Relaxed structures: GeP

In a sheet of GeP, a fraction x of the Ge atoms was replaced by Si. Every composition used one cell of 12 atoms with 6 of these sites, and the atoms and the in-plane lattice relaxed.

A sheet of GeP, relaxed in revTPSS (VASP):
12
Lattice="10.7605 -0.0066 0 -0.6074 3.5708 0 0 0 17.926" pbc="T T F"
P 8.032 1.366 6.471
P 0.823 0.14 7.241
P 4.484 2.6 7.19
Ge 6.757 2.986 7.612
Ge 9.911 1.686 7.847
Ge 4.408 0.75 8.661
Ge 2.052 0.349 9.265
Ge 6.702 2.977 10.079
Ge 9.856 1.677 10.314
P 5.637 0.959 10.685
P 1.369 2.07 10.736
P 8.581 3.297 11.455

A sheet of GeP, relaxed in PBEsol+D3 (SIESTA):
12
Lattice="10.7468 -0.0071 0 -0.6068 3.5671 0 0 0 17.926" pbc="T T F"
P 8.025 1.365 6.468
P 0.844 0.144 7.227
P 4.466 2.595 7.174
Ge 6.744 2.982 7.612
Ge 9.911 1.686 7.838
Ge 4.397 0.748 8.655
Ge 2.055 0.35 9.271
Ge 6.681 2.972 10.088
Ge 9.848 1.675 10.314
P 5.608 0.954 10.699
P 1.379 2.07 10.752
P 8.567 3.293 11.458

A sheet of SiGe5P6, relaxed in r2SCAN (VASP):
12
Lattice="10.7206 -0.0035 0 -0.6041 3.5515 0 0 0 17.9252" pbc="T T F"
P 8.065 1.372 6.567
P 4.504 2.593 7.186
P 0.738 0.125 7.291
Ge 6.758 2.977 7.652
Si 9.892 1.683 7.852
Ge 4.383 0.746 8.627
Ge 2.055 0.35 9.253
Ge 6.65 2.958 10.106
Ge 9.814 1.669 10.257
P 5.587 0.95 10.663
P 1.356 2.058 10.697
P 8.562 3.284 11.399

A sheet of SiGe5P6, relaxed in PBEsol (GPAW):
12
Lattice="10.6875 -0.005 0 -0.6028 3.5435 0 0 0 17.9252" pbc="T T F"
P 8.045 1.368 6.528
P 4.484 2.586 7.165
P 0.737 0.125 7.278
Ge 6.743 2.97 7.644
Si 9.849 1.675 7.857
Ge 4.376 0.744 8.627
Ge 2.041 0.347 9.252
Ge 6.64 2.953 10.101
Ge 9.779 1.663 10.269
P 5.562 0.946 10.675
P 1.361 2.054 10.718
P 8.533 3.275 11.438

A sheet of SiGe5P6, relaxed in revTPSS (VASP):
12
Lattice="10.7063 -0.0054 0 -0.604 3.5505 0 0 0 17.9252" pbc="T T F"
P 8.065 1.372 6.521
P 4.498 2.592 7.158
P 0.726 0.123 7.277
Ge 6.761 2.977 7.643
Si 9.862 1.678 7.857
Ge 4.389 0.747 8.626
Ge 2.04 0.347 9.25
Ge 6.656 2.959 10.102
Ge 9.791 1.666 10.267
P 5.573 0.948 10.68
P 1.359 2.058 10.721
P 8.549 3.281 11.448

A sheet of SiGe5P6, relaxed in PBEsol+D3 (SIESTA):
12
Lattice="10.6956 -0.0062 0 -0.6036 3.5484 0 0 0 17.9252" pbc="T T F"
P 8.056 1.37 6.513
P 4.479 2.587 7.143
P 0.752 0.128 7.262
Ge 6.747 2.973 7.638
Si 9.863 1.678 7.854
Ge 4.379 0.745 8.621
Ge 2.044 0.348 9.257
Ge 6.639 2.955 10.107
Ge 9.786 1.665 10.272
P 5.549 0.944 10.691
P 1.369 2.058 10.739
P 8.536 3.278 11.454

A sheet of Si2GeP3, relaxed in r2SCAN (VASP):
12
Lattice="10.5283 -0.0102 0 -0.5955 3.501 0 0 0 17.8229" pbc="T T F"
P 7.914 1.346 6.504
P 0.77 0.131 7.248
P 4.35 2.541 7.24
Ge 6.632 2.929 7.62
Si 9.725 1.654 7.82
Si 4.312 0.734 8.625
Ge 2.035 0.346 9.241
Si 6.536 2.913 10.006
Si 9.636 1.639 10.174
P 5.544 0.943 10.549
P 1.272 2.018 10.683
P 8.397 3.23 11.228

A sheet of Si2GeP3, relaxed in PBEsol (GPAW):
12
Lattice="10.4811 -0.0125 0 -0.5936 3.4897 0 0 0 17.8229" pbc="T T F"
P 7.883 1.341 6.459
P 0.772 0.131 7.234
P 4.318 2.53 7.22
Ge 6.606 2.919 7.608
Si 9.668 1.645 7.823
Si 4.302 0.732 8.628
Ge 2.019 0.343 9.242
Si 6.52 2.905 10.001
Si 9.585 1.631 10.18
P 5.515 0.938 10.565
P 1.27 2.011 10.707
P 8.36 3.218 11.269

A sheet of Si2GeP3, relaxed in revTPSS (VASP):
12
Lattice="10.4844 -0.0131 0 -0.594 3.4922 0 0 0 17.8229" pbc="T T F"
P 7.891 1.342 6.453
P 0.764 0.13 7.235
P 4.319 2.531 7.226
Ge 6.614 2.922 7.61
Si 9.668 1.645 7.825
Si 4.308 0.733 8.63
Ge 2.016 0.343 9.242
Si 6.525 2.907 10
Si 9.586 1.631 10.177
P 5.523 0.939 10.561
P 1.262 2.011 10.714
P 8.363 3.219 11.264

A sheet of Si2GeP3, relaxed in PBEsol+D3 (SIESTA):
12
Lattice="10.4738 -0.015 0 -0.5941 3.4923 0 0 0 17.8229" pbc="T T F"
P 7.881 1.341 6.441
P 0.787 0.134 7.221
P 4.302 2.528 7.2
Ge 6.6 2.919 7.602
Si 9.666 1.644 7.819
Si 4.298 0.731 8.622
Ge 2.021 0.344 9.249
Si 6.51 2.904 10.004
Si 9.58 1.63 10.186
P 5.495 0.935 10.578
P 1.278 2.014 10.73
P 8.351 3.217 11.286

A sheet of Si5GeP6, relaxed in r2SCAN (VASP):
12
Lattice="10.4327 -0.0179 0 -0.5927 3.4842 0 0 0 17.7888" pbc="T T F"
P 7.776 1.323 6.563
P 4.364 2.535 7.195
P 0.791 0.135 7.252
Si 6.549 2.907 7.629
Si 9.635 1.639 7.796
Si 4.264 0.725 8.573
Si 2.032 0.346 9.176
Si 6.458 2.891 9.976
Ge 9.538 1.622 10.184
P 5.457 0.928 10.516
P 1.383 2.028 10.565
P 8.254 3.197 11.308

A sheet of Si5GeP6, relaxed in PBEsol (GPAW):
12
Lattice="10.3742 -0.0213 0 -0.5905 3.4715 0 0 0 17.7888" pbc="T T F"
P 7.73 1.315 6.522
P 0.794 0.135 7.234
P 4.33 2.523 7.171
Si 6.518 2.895 7.623
Si 9.568 1.628 7.799
Si 4.247 0.723 8.572
Si 2.015 0.343 9.172
Si 6.433 2.88 9.975
Ge 9.479 1.612 10.195
P 5.416 0.921 10.532
P 1.39 2.022 10.584
P 8.203 3.181 11.354

A sheet of Si5GeP6, relaxed in revTPSS (VASP):
12
Lattice="10.3677 -0.0229 0 -0.5907 3.4725 0 0 0 17.7888" pbc="T T F"
P 7.724 1.314 6.524
P 0.788 0.134 7.238
P 4.333 2.524 7.174
Si 6.517 2.895 7.626
Si 9.558 1.626 7.8
Si 4.248 0.723 8.571
Si 2.012 0.342 9.17
Si 6.432 2.881 9.972
Ge 9.467 1.61 10.193
P 5.417 0.921 10.524
P 1.39 2.023 10.579
P 8.19 3.18 11.361

A sheet of Si5GeP6, relaxed in PBEsol+D3 (SIESTA):
12
Lattice="10.3691 -0.0233 0 -0.5909 3.4738 0 0 0 17.7888" pbc="T T F"
P 7.73 1.315 6.504
P 4.317 2.522 7.15
P 0.81 0.138 7.221
Si 6.512 2.895 7.616
Si 9.568 1.628 7.795
Si 4.244 0.722 8.566
Si 2.015 0.343 9.178
Si 6.424 2.88 9.98
Ge 9.475 1.612 10.201
P 5.397 0.918 10.545
P 1.4 2.025 10.605
P 8.194 3.181 11.372

A sheet of SiP, relaxed in r2SCAN (VASP):
12
Lattice="10.3853 -0.0185 0 -0.5902 3.4699 0 0 0 17.7547" pbc="T T F"
P 7.745 1.317 6.545
P 0.783 0.133 7.24
P 4.317 2.519 7.195
Si 6.507 2.892 7.598
Si 9.585 1.63 7.815
Si 4.235 0.72 8.584
Si 1.999 0.34 9.171
Si 6.444 2.881 9.94
Si 9.521 1.62 10.156
P 5.451 0.927 10.514
P 1.326 2.011 10.559
P 8.284 3.194 11.21

A sheet of SiP, relaxed in revTPSS (VASP):
12
Lattice="10.3118 -0.0239 0 -0.5879 3.456 0 0 0 17.7547" pbc="T T F"
P 7.689 1.308 6.504
P 0.779 0.133 7.23
P 4.275 2.505 7.176
Si 6.466 2.878 7.591
Si 9.499 1.616 7.824
Si 4.214 0.717 8.585
Si 1.975 0.336 9.169
Si 6.414 2.869 9.931
Si 9.447 1.607 10.164
P 5.41 0.92 10.525
P 1.326 2.004 10.578
P 8.224 3.177 11.251

A sheet of SiP, relaxed in PBEsol+D3 (SIESTA):
12
Lattice="10.312 -0.0248 0 -0.5882 3.4578 0 0 0 17.7547" pbc="T T F"
P 7.692 1.308 6.48
P 0.8 0.136 7.211
P 4.261 2.504 7.152
Si 6.463 2.878 7.582
Si 9.506 1.617 7.814
Si 4.211 0.716 8.579
Si 1.978 0.336 9.176
Si 6.407 2.869 9.94
Si 9.45 1.607 10.173
P 5.389 0.917 10.544
P 1.339 2.007 10.603
P 8.221 3.177 11.275
